Relaxed structures: WMoC2

In WMoC2, one C atom in 16 (next to 2 Mo and 4 W) was replaced by B or N. All runs used one cell of 32 atoms, in which the atoms and the lattice relaxed.

B substituting for C (next to 2 Mo and 4 W) in WMoC2 (Pmm2), 1 in 16, relaxed in PBEsol (VASP):
{"group": "Fmm2", "cell": {"a": 11.3, "b": 11.612, "c": 10.055}, "sites": [["B", "4a", 0, 0, 0.3742], ["C", "4a", 0, 0, 0.8754], ["C", "8b", 0.25, 0.25, 0.3751], ["C", "8c", 0, 0.1247, 0.1245], ["C", "8c", 0, 0.1253, 0.6243], ["C", "8c", 0, 0.25, 0.876], ["C", "8d", 0.2499, 0, 0.8754], ["C", "16e", 0.2499, 0.1253, 0.6249], ["Mo", "8d", 0.1248, 0, 0.7079], ["Mo", "8d", 0.1261, 0, 0.2067], ["Mo", "16e", 0.1249, 0.2497, 0.2084], ["W", "16e", 0.1248, 0.1248, 0.9583], ["W", "16e", 0.1258, 0.1261, 0.4593]]}

N substituting for C (next to 2 Mo and 4 W) in WMoC2 (Pmm2), 1 in 16, relaxed in PBEsol (VASP):
{"group": "Fmm2", "cell": {"a": 11.269, "b": 11.584, "c": 10.025}, "sites": [["C", "4a", 0, 0, 0.8754], ["C", "8b", 0.25, 0.25, 0.3762], ["C", "8c", 0, 0.1249, 0.6244], ["C", "8c", 0, 0.125, 0.1247], ["C", "8c", 0, 0.2497, 0.3752], ["C", "8d", 0.2496, 0, 0.3754], ["C", "16e", 0.25, 0.125, 0.1243], ["Mo", "8d", 0.125, 0, 0.708], ["Mo", "8d", 0.1251, 0, 0.208], ["Mo", "16e", 0.125, 0.2499, 0.708], ["N", "4a", 0, 0, 0.3759], ["W", "16e", 0.125, 0.1251, 0.9586], ["W", "16e", 0.1253, 0.125, 0.4586]]}
